Relaxed structures: ZnTiO3

In ZnTiO3, one Ti atom in 8 was replaced by Ce or Gd. All runs used one cell of 40 atoms, in which the atoms and the lattice relaxed.

ZnTiO3 (R3c), relaxed in PBE0:
{"group": "R3c", "cell": {"a": 5.08, "c": 13.723}, "sites": [["O", "18b", 0.0452, 0.3423, 0.2838], ["Ti", "6a", 0, 0, 0.221], ["Zn", "6a", 0, 0, 0.4998]]}

Ce substituting for Ti in ZnTiO3 (R3c), 1 in 8, relaxed in PBEsol:
{"group": "R3", "cell": {"a": 10.244, "c": 13.945}, "sites": [["Ce", "3a", 0, 0, 0.782], ["O", "9b", 0.0006, 0.8181, 0.0499], ["O", "9b", 0.0188, 0.6695, 0.2105], ["O", "9b", 0.0199, 0.8248, 0.7103], ["O", "9b", 0.0213, 0.3465, 0.7212], ["O", "9b", 0.0259, 0.1727, 0.2183], ["O", "9b", 0.1519, 0.4809, 0.2175], ["O", "9b", 0.1617, 0.1405, 0.3821], ["O", "9b", 0.1673, 0.0085, 0.8916], ["Ti", "3a", 0, 0, 0.2805], ["Ti", "9b", 0.0001, 0.4999, 0.778], ["Ti", "9b", 0.0058, 0.5078, 0.2779], ["Zn", "3a", 0, 0, 0.0049], ["Zn", "3a", 0, 0, 0.497], ["Zn", "9b", 0.0089, 0.5003, 0.9974], ["Zn", "9b", 0.1701, 0.3426, 0.8315]]}

Ce substituting for Ti in ZnTiO3 (R3c), 1 in 8, relaxed in r2SCAN:
{"group": "R3", "cell": {"a": 10.272, "c": 13.98}, "sites": [["Ce", "3a", 0, 0, 0.7803], ["O", "9b", 0.0011, 0.819, 0.0503], ["O", "9b", 0.0184, 0.6695, 0.2108], ["O", "9b", 0.0198, 0.824, 0.7103], ["O", "9b", 0.0208, 0.3461, 0.7216], ["O", "9b", 0.0255, 0.1725, 0.2187], ["O", "9b", 0.1524, 0.4816, 0.2182], ["O", "9b", 0.1618, 0.1406, 0.3823], ["O", "9b", 0.1673, 0.0089, 0.8913], ["Ti", "3a", 0, 0, 0.2802], ["Ti", "9b", 0.0003, 0.5, 0.7776], ["Ti", "9b", 0.0055, 0.5077, 0.2776], ["Zn", "3a", 0, 0, 0.0039], ["Zn", "3a", 0, 0, 0.4966], ["Zn", "9b", 0.0092, 0.5007, 0.9971], ["Zn", "9b", 0.17, 0.3426, 0.8315]]}

Ce substituting for Ti in ZnTiO3 (R3c), 1 in 8, relaxed in PBE0:
{"group": "R3", "cell": {"a": 10.265, "c": 13.966}, "sites": [["Ce", "3a", 0, 0, 0.7812], ["O", "9b", 0.0015, 0.8177, 0.0503], ["O", "9b", 0.0192, 0.6685, 0.2106], ["O", "9b", 0.0213, 0.8273, 0.7097], ["O", "9b", 0.0214, 0.3478, 0.7215], ["O", "9b", 0.0268, 0.1719, 0.2185], ["O", "9b", 0.1508, 0.4804, 0.2179], ["O", "9b", 0.1623, 0.1398, 0.3821], ["O", "9b", 0.1679, 0.0106, 0.891], ["Ti", "3a", 0, 0, 0.2803], ["Ti", "9b", 0.0001, 0.5, 0.7775], ["Ti", "9b", 0.0058, 0.5076, 0.2775], ["Zn", "3a", 0, 0, 0.0053], ["Zn", "3a", 0, 0, 0.4971], ["Zn", "9b", 0.0088, 0.5009, 0.9976], ["Zn", "9b", 0.1702, 0.3431, 0.8322]]}

Ce substituting for Ti in ZnTiO3 (R3c), 1 in 8, relaxed in HSE06:
{"group": "R3", "cell": {"a": 10.267, "c": 13.971}, "sites": [["Ce", "3a", 0, 0, 0.7813], ["O", "9b", 0.0015, 0.8177, 0.0504], ["O", "9b", 0.0193, 0.6685, 0.2106], ["O", "9b", 0.0213, 0.8275, 0.7098], ["O", "9b", 0.0214, 0.3479, 0.7215], ["O", "9b", 0.0268, 0.1719, 0.2185], ["O", "9b", 0.1508, 0.4804, 0.2179], ["O", "9b", 0.1623, 0.1397, 0.3821], ["O", "9b", 0.1678, 0.0107, 0.891], ["Ti", "3a", 0, 0, 0.2804], ["Ti", "9b", 0.0001, 0.4999, 0.7776], ["Ti", "9b", 0.0058, 0.5075, 0.2776], ["Zn", "3a", 0, 0, 0.0052], ["Zn", "3a", 0, 0, 0.497], ["Zn", "9b", 0.0087, 0.5009, 0.9974], ["Zn", "9b", 0.1703, 0.3431, 0.832]]}

Gd substituting for Ti in ZnTiO3 (R3c), 1 in 8, spin-polarized, relaxed in PBEsol:
{"group": "R3", "cell": {"a": 10.228, "c": 13.941}, "sites": [["Gd", "3a", 0, 0, 0.7787], ["O", "9b", 0.0016, 0.821, 0.0502], ["O", "9b", 0.02, 0.672, 0.2109], ["O", "9b", 0.0203, 0.3455, 0.7214], ["O", "9b", 0.0225, 0.8216, 0.7116], ["O", "9b", 0.0239, 0.1727, 0.2187], ["O", "9b", 0.1526, 0.4814, 0.2179], ["O", "9b", 0.1618, 0.1401, 0.3823], ["O", "9b", 0.1666, 0.0093, 0.8929], ["Ti", "3a", 0, 0, 0.28], ["Ti", "9b", 0.0008, 0.5003, 0.7788], ["Ti", "9b", 0.0056, 0.5079, 0.2781], ["Zn", "3a", 0, 0, 0.4962], ["Zn", "3a", 0, 0, 0.9959], ["Zn", "9b", 0.008, 0.5014, 0.9977], ["Zn", "9b", 0.168, 0.3384, 0.8303]]}

Gd substituting for Ti in ZnTiO3 (R3c), 1 in 8, spin-polarized, relaxed in r2SCAN:
{"group": "R3", "cell": {"a": 10.257, "c": 13.982}, "sites": [["Gd", "3a", 0, 0, 0.7762], ["O", "9b", 0.0024, 0.8229, 0.0507], ["O", "9b", 0.0195, 0.3447, 0.7223], ["O", "9b", 0.0196, 0.6722, 0.2111], ["O", "9b", 0.0228, 0.8194, 0.7116], ["O", "9b", 0.0233, 0.1726, 0.2193], ["O", "9b", 0.1531, 0.4822, 0.2189], ["O", "9b", 0.162, 0.1401, 0.3827], ["O", "9b", 0.1663, 0.0096, 0.8929], ["Ti", "3a", 0, 0, 0.2797], ["Ti", "9b", 0.0009, 0.5, 0.7784], ["Ti", "9b", 0.0055, 0.5083, 0.2777], ["Zn", "3a", 0, 0, 0.4956], ["Zn", "3a", 0, 0, 0.9937], ["Zn", "9b", 0.0087, 0.5019, 0.9973], ["Zn", "9b", 0.168, 0.3383, 0.8301]]}
